Relaxed structures: Sr2HfMnO6

The crystal structure of Sr2HfMnO6 was changed from P4/mmm to I4/m or Pmmm. The composition was held, and the atoms and the lattice relaxed within each structure's symmetry.

Sr2HfMnO6 (P4/mmm), started as P4/mmm, spin-polarized, not the ground state, unstable to distortion according to a learned potential, relaxed in PBEsol (GPAW):
{"group": "P4/mmm", "cell": {"a": 4.005, "c": 7.821}, "sites": [["Hf", "1b", 0, 0, 0.5], ["Mn", "1a", 0, 0, 0], ["O", "2e", 0, 0.5, 0.5], ["O", "2f", 0, 0.5, 0], ["O", "2g", 0, 0, 0.2348], ["Sr", "2h", 0.5, 0.5, 0.2326]]}
